Relaxed structures: HfTaAl4

One point defect at a time was put into HfTaAl4: Al vacancy; Ta vacancy; Al-on-Ta antisite. The perfect cell has 24 atoms. Its lattice was held, and the atoms relaxed.

HfTaAl4 (F-43m), relaxed in LAK (VASP):
{"group": "F-43m", "cell": {"a": 7.35}, "sites": [["Al", "16e", 0.1251, 0.1251, 0.3749], ["Hf", "4a", 0, 0, 0], ["Ta", "4d", 0.25, 0.25, 0.75]]}

HfTaAl4 (F-43m), relaxed in r2SCAN-L (VASP):
{"group": "F-43m", "cell": {"a": 7.291}, "sites": [["Al", "16e", 0.1251, 0.1251, 0.3749], ["Hf", "4a", 0, 0, 0], ["Ta", "4d", 0.25, 0.25, 0.75]]}

A neutral Al vacancy in HfTaAl4 (F-43m), 24-atom cell, relaxed in r2SCAN (VASP):
{"group": "R3m", "cell": {"a": 10.331, "c": 12.653}, "sites": [["Al", "9b", 0.0007, 0.5004, 0.6248], ["Al", "9b", 0.0829, 0.1658, 0.7759], ["Al", "9b", 0.1648, 0.0824, 0.4747], ["Al", "18c", 0.0831, 0.4164, 0.7917], ["Hf", "3a", 0, 0, 0.9965], ["Hf", "9b", 0.0063, 0.5032, 0.002], ["Ta", "3a", 0, 0, 0.2503], ["Ta", "9b", 0.1701, 0.3402, 0.5819]]}

A neutral Al vacancy in HfTaAl4 (F-43m), 24-atom cell, relaxed in PBEsol (VASP):
{"group": "R3m", "cell": {"a": 10.312, "c": 12.63}, "sites": [["Al", "9b", 0.0009, 0.5004, 0.6247], ["Al", "9b", 0.0828, 0.1656, 0.7739], ["Al", "9b", 0.1648, 0.0824, 0.4766], ["Al", "18c", 0, 0.2503, 0.1251], ["Hf", "3a", 0, 0, 0.9962], ["Hf", "9b", 0.0074, 0.5037, 0.0023], ["Ta", "3a", 0, 0, 0.2501], ["Ta", "9b", 0.1703, 0.3406, 0.5818]]}

A neutral Al vacancy in HfTaAl4 (F-43m), 24-atom cell, relaxed in r2SCAN-L (VASP):
{"group": "R3m", "cell": {"a": 10.31, "c": 12.628}, "sites": [["Al", "9b", 0.0026, 0.5013, 0.6247], ["Al", "9b", 0.0828, 0.1656, 0.7752], ["Al", "9b", 0.1647, 0.0823, 0.4743], ["Al", "18c", 0.0828, 0.4161, 0.7923], ["Hf", "3a", 0, 0, 0.9968], ["Hf", "9b", 0.0064, 0.5032, 0.0019], ["Ta", "3a", 0, 0, 0.2504], ["Ta", "9b", 0.1701, 0.3401, 0.5818]]}

A neutral Ta vacancy in HfTaAl4 (F-43m), 24-atom cell, relaxed in r2SCAN (VASP):
{"group": "P-43m", "cell": {"a": 7.305}, "sites": [["Al", "4e", 0.1239, 0.1239, 0.1239], ["Al", "12i", 0.1231, 0.3736, 0.3736], ["Hf", "4e", 0.2463, 0.2463, 0.7537], ["Ta", "3d", 0, 0, 0.5]]}

A neutral Ta vacancy in HfTaAl4 (F-43m), 24-atom cell, relaxed in PBEsol (VASP):
{"group": "P-43m", "cell": {"a": 7.292}, "sites": [["Al", "4e", 0.124, 0.124, 0.124], ["Al", "12i", 0.1232, 0.3738, 0.3738], ["Hf", "4e", 0.2461, 0.2461, 0.7539], ["Ta", "3d", 0, 0, 0.5]]}

A neutral Ta vacancy in HfTaAl4 (F-43m), 24-atom cell, relaxed in r2SCAN-L (VASP):
{"group": "P-43m", "cell": {"a": 7.291}, "sites": [["Al", "4e", 0.1235, 0.1235, 0.1235], ["Al", "12i", 0.1223, 0.3731, 0.3731], ["Hf", "4e", 0.2467, 0.2467, 0.7533], ["Ta", "3d", 0, 0, 0.5]]}

A neutral Al-on-Ta antisite in HfTaAl4 (F-43m), 24-atom cell, relaxed in r2SCAN (VASP):
{"group": "P-43m", "cell": {"a": 7.305}, "sites": [["Al", "1b", 0.5, 0.5, 0.5], ["Al", "4e", 0.1246, 0.1246, 0.1246], ["Al", "12i", 0.1227, 0.3737, 0.3737], ["Hf", "4e", 0.2492, 0.2492, 0.7508], ["Ta", "3d", 0, 0, 0.5]]}

A neutral Al-on-Ta antisite in HfTaAl4 (F-43m), 24-atom cell, relaxed in PBEsol (VASP):
{"group": "P-43m", "cell": {"a": 7.292}, "sites": [["Al", "1b", 0.5, 0.5, 0.5], ["Al", "4e", 0.1245, 0.1245, 0.1245], ["Al", "12i", 0.1223, 0.3735, 0.3735], ["Hf", "4e", 0.249, 0.249, 0.751], ["Ta", "3d", 0, 0, 0.5]]}

A neutral Al-on-Ta antisite in HfTaAl4 (F-43m), 24-atom cell, relaxed in LAK (VASP):
{"group": "P-43m", "cell": {"a": 7.35}, "sites": [["Al", "1b", 0.5, 0.5, 0.5], ["Al", "4e", 0.1246, 0.1246, 0.1246], ["Al", "12i", 0.1232, 0.3739, 0.3739], ["Hf", "4e", 0.2493, 0.2493, 0.7507], ["Ta", "3d", 0, 0, 0.5]]}

A neutral Al-on-Ta antisite in HfTaAl4 (F-43m), 24-atom cell, relaxed in r2SCAN-L (VASP):
{"group": "P-43m", "cell": {"a": 7.291}, "sites": [["Al", "1b", 0.5, 0.5, 0.5], ["Al", "4e", 0.1243, 0.1243, 0.1243], ["Al", "12i", 0.1219, 0.3731, 0.3731], ["Hf", "4e", 0.2496, 0.2496, 0.7504], ["Ta", "3d", 0, 0, 0.5]]}
